Relaxed structures: MgCdO2

Hydrostatic pressure was applied to MgCdO2. The atoms and the lattice relaxed at each pressure.

MgCdO2 (R3m), relaxed in SOGGA (VASP):
{"group": "R3m", "cell": {"a": 3.369, "c": 16.98}, "sites": [["Cd", "3a", 0, 0, 0.504], ["Mg", "3a", 0, 0, 0.9997], ["O", "3a", 0, 0, 0.1145], ["O", "3a", 0, 0, 0.6328]]}

MgCdO2 (R3m), relaxed in LDA (our DFT code):
{"group": "R3m", "cell": {"a": 3.328, "c": 16.753}, "sites": [["Cd", "3a", 0, 0, 0.4961], ["Mg", "3a", 0, 0, 0.0003], ["O", "3a", 0, 0, 0.3674], ["O", "3a", 0, 0, 0.8852]]}

MgCdO2 (R3m), relaxed in r2SCAN+D3(BJ) (our DFT code):
{"group": "R3m", "cell": {"a": 3.355, "c": 16.98}, "sites": [["Cd", "3a", 0, 0, 0.5039], ["Mg", "3a", 0, 0, 0.0002], ["O", "3a", 0, 0, 0.1142], ["O", "3a", 0, 0, 0.6327]]}

MgCdO2 (R3m), at 2 GPa, relaxed in r2SCAN (our DFT code):
{"group": "R3m", "cell": {"a": 3.347, "c": 16.961}, "sites": [["Cd", "3a", 0, 0, 0.4959], ["Mg", "3a", 0, 0, 0.9998], ["O", "3a", 0, 0, 0.3673], ["O", "3a", 0, 0, 0.8859]]}

MgCdO2 (R3m), at 2 GPa, relaxed in PBEsol (VASP):
{"group": "R3m", "cell": {"a": 3.352, "c": 16.934}, "sites": [["Cd", "3a", 0, 0, 0.5042], ["Mg", "3a", 0, 0, 0.9997], ["O", "3a", 0, 0, 0.1142], ["O", "3a", 0, 0, 0.6329]]}

MgCdO2 (R3m), at 2 GPa, relaxed in SOGGA (VASP):
{"group": "R3m", "cell": {"a": 3.345, "c": 16.92}, "sites": [["Cd", "3a", 0, 0, 0.4957], ["Mg", "3a", 0, 0, 0.0003], ["O", "3a", 0, 0, 0.3672], ["O", "3a", 0, 0, 0.8859]]}

MgCdO2 (R3m), at 2 GPa, relaxed in LDA (our DFT code):
{"group": "R3m", "cell": {"a": 3.306, "c": 16.7}, "sites": [["Cd", "3a", 0, 0, 0.5043], ["Mg", "3a", 0, 0, 0.9997], ["O", "3a", 0, 0, 0.1144], ["O", "3a", 0, 0, 0.6326]]}

MgCdO2 (R3m), at 4 GPa, relaxed in r2SCAN (our DFT code):
{"group": "R3m", "cell": {"a": 3.324, "c": 16.909}, "sites": [["Cd", "3a", 0, 0, 0.4956], ["Mg", "3a", 0, 0, 0.9999], ["O", "3a", 0, 0, 0.3673], ["O", "3a", 0, 0, 0.8862]]}

MgCdO2 (R3m), at 4 GPa, relaxed in PBEsol (VASP):
{"group": "R3m", "cell": {"a": 3.329, "c": 16.88}, "sites": [["Cd", "3a", 0, 0, 0.5045], ["Mg", "3a", 0, 0, 0.9997], ["O", "3a", 0, 0, 0.1139], ["O", "3a", 0, 0, 0.6329]]}

MgCdO2 (R3m), at 4 GPa, relaxed in SOGGA (VASP):
{"group": "R3m", "cell": {"a": 3.322, "c": 16.869}, "sites": [["Cd", "3a", 0, 0, 0.5047], ["Mg", "3a", 0, 0, 0.9996], ["O", "3a", 0, 0, 0.1138], ["O", "3a", 0, 0, 0.6329]]}

MgCdO2 (R3m), at 4 GPa, relaxed in LDA (our DFT code):
{"group": "R3m", "cell": {"a": 3.285, "c": 16.652}, "sites": [["Cd", "3a", 0, 0, 0.4954], ["Mg", "3a", 0, 0, 0.0004], ["O", "3a", 0, 0, 0.3673], ["O", "3a", 0, 0, 0.8859]]}

MgCdO2 (R3m), at 8 GPa, relaxed in r2SCAN (our DFT code):
{"group": "R3m", "cell": {"a": 3.283, "c": 16.822}, "sites": [["Cd", "3a", 0, 0, 0.505], ["Mg", "3a", 0, 0, 0.0001], ["O", "3a", 0, 0, 0.1132], ["O", "3a", 0, 0, 0.6327]]}

MgCdO2 (R3m), at 8 GPa, relaxed in PBEsol (VASP):
{"group": "R3m", "cell": {"a": 3.287, "c": 16.791}, "sites": [["Cd", "3a", 0, 0, 0.5052], ["Mg", "3a", 0, 0, 0.9996], ["O", "3a", 0, 0, 0.1133], ["O", "3a", 0, 0, 0.633]]}

MgCdO2 (R3m), at 8 GPa, relaxed in SOGGA (VASP):
{"group": "R3m", "cell": {"a": 3.28, "c": 16.783}, "sites": [["Cd", "3a", 0, 0, 0.4947], ["Mg", "3a", 0, 0, 0.0004], ["O", "3a", 0, 0, 0.3671], ["O", "3a", 0, 0, 0.8868]]}

MgCdO2 (R3m), at 8 GPa, relaxed in LDA (our DFT code):
{"group": "R3m", "cell": {"a": 3.245, "c": 16.575}, "sites": [["Cd", "3a", 0, 0, 0.4948], ["Mg", "3a", 0, 0, 0.0004], ["O", "3a", 0, 0, 0.3673], ["O", "3a", 0, 0, 0.8865]]}

MgCdO2 (R3m), at 8 GPa, relaxed in r2SCAN+D3(BJ) (our DFT code):
{"group": "R3m", "cell": {"a": 3.268, "c": 16.794}, "sites": [["Cd", "3a", 0, 0, 0.5052], ["Mg", "3a", 0, 0, 0.0001], ["O", "3a", 0, 0, 0.113], ["O", "3a", 0, 0, 0.6327]]}
